Relaxed structures: Sn2STe

A uniaxial stress strained Sn2STe along [100]. Positive strain is tensile. Indices refer to the conventional cell of the ordered crystal (Cm). On the cubic axes of the simpler crystal in which S and Te aren't told apart, [100] is of the type <211>. The atoms and the rest of the lattice relaxed, so that the only stress is the imposed one.

Sn2STe (Cm), -1% uniaxial strain along [100], relaxed in PBEsol (VASP):
{"group": "Cm", "cell": {"a": 7.31, "b": 4.274, "c": 7.347, "beta": 109.67}, "sites": [["S", "2a", 0.2337, 0, 0.7448], ["Sn", "2a", 0.4757, 0.5, 0.9667], ["Sn", "2a", 0.4937, 0, 0.5227], ["Te", "2a", 0.234, 0.5, 0.2448]]}

Sn2STe (Cm), -2% uniaxial strain along [100], relaxed in PBEsol (VASP):
{"group": "Cm", "cell": {"a": 7.237, "b": 4.286, "c": 7.379, "beta": 109.72}, "sites": [["S", "2a", 0.234, 0, 0.7448], ["Sn", "2a", 0.4758, 0.5, 0.967], ["Sn", "2a", 0.493, 0, 0.5224], ["Te", "2a", 0.2341, 0.5, 0.2448]]}

Sn2STe (Cm), -3% uniaxial strain along [100], relaxed in PBEsol (VASP):
{"group": "Cm", "cell": {"a": 7.163, "b": 4.299, "c": 7.411, "beta": 109.8}, "sites": [["S", "2a", 0.2341, 0, 0.7449], ["Sn", "2a", 0.4761, 0.5, 0.967], ["Sn", "2a", 0.4926, 0, 0.5222], ["Te", "2a", 0.2342, 0.5, 0.2449]]}

Sn2STe (Cm), -3% uniaxial strain along [100], other dimensions held, relaxed in PBEsol (VASP):
{"group": "Cm", "cell": {"a": 7.163, "b": 4.262, "c": 7.29, "beta": 109.09}, "sites": [["S", "2a", 0.2658, 0.5, 0.2553], ["Sn", "2a", 0.0076, 0.5, 0.4771], ["Sn", "2a", 0.0238, 0, 0.0333], ["Te", "2a", 0.2658, 0, 0.7553]]}
